Monoclinic MnGaTaO5 from first principles

The starting structure is that of CaAlTaO5 (C2/c), with Ca replaced by Mn, and Al replaced by Ga.

Method
VASP relaxed the atoms and the lattice in PBE+U, with PBE PAW potentials (O, Mn_pv, Ga_d, Ta_pv), a 520 eV cutoff, Gaussian smearing of 0.05 eV, U = 3.9 eV on Mn d and 5×5×3 k-points along the computed cell's own vectors. r2SCAN was run once at that geometry, with no U, from the same starting spins. The spins are collinear and spin–orbit coupling is left out, so no moment has an orbital part. An atom's moment is the part within a sphere round it, so the atoms' moments needn't add up to the cell's. In a test, such moments on V to Ni lay typically 0.2 to 0.4 μB from measured ordered moments. In a test, a search of spin orders like the one below ended with antiparallel spins for three in four known antiferromagnets, and with parallel ones for seven in eight ferromagnets.

Computing times, on virtual CPUs of a shared Intel Xeon server
Method | k-points | Work | Runs | Total CPU time
PBE+U (VASP) | 5×5×3 | 1 cell of 16 atoms, relaxed | 5 | 50 min
r2SCAN (VASP) | 5×5×3 | 1 cell of 16 atoms, fixed geometry | 1 | 20 min
A total includes any relaxation, mostly from another method's geometry, and further runs for band edges, spin states, other properties or references, whose cells and meshes can differ.

A machine-learned potential finds that the relaxed structure, once disturbed, distorts and gains about 40 meV per atom or more. The PBE+U formation energy is against the pure elements, each relaxed by the same method but with no U on Mn. It includes the fitted corrections of Wang et al. (2021) that the Materials Project uses: −0.687 eV for each O and −1.668 eV for each Mn. In a test on known compounds, such values lay typically 0.05 eV per atom from measured enthalpies, and over 0.18 in one case of ten. It doesn't show whether the crystal is stable against other compounds.

Structure
The crystal is monoclinic (C2/c). Its 16-atom cell in JSON:
{"lattice_angstrom": [[3.2105, -4.6076, -0.0081], [3.2105, 4.6076, -0.0081], [-2.9164, 0.0, 6.8456]], "species": ["O", "O", "O", "O", "O", "O", "O", "O", "O", "O", "Mn", "Mn", "Ga", "Ga", "Ta", "Ta"], "fractional": [[0.0842, 0.9158, 0.25], [0.9158, 0.0842, 0.75], [0.0439, 0.6695, 0.8663], [0.3305, 0.9561, 0.6337], [0.9561, 0.3305, 0.1337], [0.6695, 0.0439, 0.3663], [0.3794, 0.2422, 0.0622], [0.7578, 0.6206, 0.4378], [0.6206, 0.7578, 0.9378], [0.2422, 0.3794, 0.5622], [0.3274, 0.6726, 0.25], [0.6726, 0.3274, 0.75], [0.6914, 0.3086, 0.25], [0.3086, 0.6914, 0.75], [0.0, 0.0, 0.5], [0.0, 0.0, 0.0]]}

Spin moments in μB, in the same order of atoms:
PBE+U: 0.01 −0.01 0.00 0.00 0.00 0.00 0.01 0.01 −0.01 −0.01 4.65 −4.65 0.00 0.00 0.00 0.00
r2SCAN: 0.02 −0.02 −0.01 −0.01 0.01 0.01 0.02 0.02 −0.02 −0.02 4.58 −4.58 0.00 0.00 0.00 0.00

Results
Property | Method and value
Net spin moment of the 16-atom cell | PBE+U gives 0.00 μB, r2SCAN gives 0.00 μB
Formation energy | PBE+U gives −2.639 eV/atom
Volume | PBE+U gives 12.64 Å³ per atom

In PBE+U the state given has antiparallel spins that cancel, and a gap at the computed k-points. Its spins started with sizes of 5 μB on Mn. The crystal was first relaxed from a start with parallel spins, and one other pattern of signs was then tried at that geometry. That lay 2 meV per atom of Mn below the first state, so it was relaxed in its turn and is the one given. The first had parallel spins, with a net moment of 10.00 μB for this cell. So small a difference leaves the true order open. The relaxation kept the symmetry of the atoms and their starting spins. Any distortions of under 0.02 Å were then averaged out.